Relaxed structures: Nb2CS2

In Nb2CS2, one S atom in 14 was replaced by P or Cl. All runs used one cell of 35 atoms, in which the atoms and the lattice relaxed.

P substituting for S in Nb2CS2 (R-3m), 1 in 14, relaxed in r2SCAN+D3(BJ) (VASP):
{"group": "R3", "cell": {"a": 8.661, "c": 25.425}, "sites": [["C", "3a", 0, 0, 0.4286], ["C", "9b", 0.0471, 0.8094, 0.0953], ["C", "9b", 0.1425, 0.4286, 0.4285], ["Nb", "3a", 0, 0, 0.0486], ["Nb", "3a", 0, 0, 0.8093], ["Nb", "9b", 0.0459, 0.812, 0.715], ["Nb", "9b", 0.0485, 0.8104, 0.4755], ["Nb", "9b", 0.1425, 0.4275, 0.8091], ["Nb", "9b", 0.144, 0.4275, 0.0484], ["P", "3a", 0, 0, 0.6487], ["S", "3a", 0, 0, 0.2055], ["S", "9b", 0.0471, 0.8092, 0.8723], ["S", "9b", 0.0495, 0.8107, 0.3183], ["S", "9b", 0.1422, 0.4279, 0.6517], ["S", "9b", 0.1436, 0.4288, 0.2057]]}

P substituting for S in Nb2CS2 (R-3m), 1 in 14, relaxed in rev-vdW-DF2 (Quantum ESPRESSO):
{"group": "R3", "cell": {"a": 8.655, "c": 25.489}, "sites": [["C", "3a", 0, 0, 0.2857], ["C", "9b", 0.0473, 0.238, 0.9525], ["C", "9b", 0.1424, 0.7135, 0.2857], ["Nb", "3a", 0, 0, 0.6657], ["Nb", "3a", 0, 0, 0.9052], ["Nb", "9b", 0.0476, 0.2387, 0.572], ["Nb", "9b", 0.0497, 0.239, 0.3324], ["Nb", "9b", 0.1437, 0.7152, 0.9054], ["Nb", "9b", 0.1445, 0.7129, 0.6657], ["P", "3a", 0, 0, 0.0669], ["S", "3a", 0, 0, 0.508], ["S", "9b", 0.0477, 0.239, 0.73], ["S", "9b", 0.0482, 0.2378, 0.1745], ["S", "9b", 0.1427, 0.714, 0.508], ["S", "9b", 0.1439, 0.7164, 0.0634]]}

Cl substituting for S in Nb2CS2 (R-3m), 1 in 14, relaxed in r2SCAN+D3(BJ) (VASP):
{"group": "R3", "cell": {"a": 8.69, "c": 25.476}, "sites": [["C", "3a", 0, 0, 0.4287], ["C", "9b", 0.0477, 0.8093, 0.0955], ["C", "9b", 0.1444, 0.4302, 0.428], ["Cl", "3a", 0, 0, 0.6511], ["Nb", "3a", 0, 0, 0.0485], ["Nb", "3a", 0, 0, 0.8072], ["Nb", "9b", 0.046, 0.8088, 0.4756], ["Nb", "9b", 0.0493, 0.7976, 0.7162], ["Nb", "9b", 0.1408, 0.4294, 0.0488], ["Nb", "9b", 0.1414, 0.4318, 0.8085], ["S", "3a", 0, 0, 0.2053], ["S", "9b", 0.0459, 0.8085, 0.3188], ["S", "9b", 0.0482, 0.8102, 0.8711], ["S", "9b", 0.1423, 0.429, 0.205], ["S", "9b", 0.1433, 0.4286, 0.6521]]}

Cl substituting for S in Nb2CS2 (R-3m), 1 in 14, relaxed in rev-vdW-DF2 (Quantum ESPRESSO):
{"group": "R3", "cell": {"a": 8.682, "c": 25.59}, "sites": [["C", "3a", 0, 0, 0.2857], ["C", "9b", 0.0476, 0.2369, 0.9529], ["C", "9b", 0.1429, 0.7145, 0.2854], ["Cl", "3a", 0, 0, 0.0635], ["Nb", "3a", 0, 0, 0.6657], ["Nb", "3a", 0, 0, 0.9071], ["Nb", "9b", 0.044, 0.2353, 0.5725], ["Nb", "9b", 0.0451, 0.2374, 0.3321], ["Nb", "9b", 0.1325, 0.7163, 0.6646], ["Nb", "9b", 0.1424, 0.7131, 0.9056], ["S", "3a", 0, 0, 0.5084], ["S", "9b", 0.0468, 0.2379, 0.1754], ["S", "9b", 0.048, 0.2379, 0.7294], ["S", "9b", 0.1418, 0.7126, 0.0627], ["S", "9b", 0.1436, 0.7148, 0.5092]]}
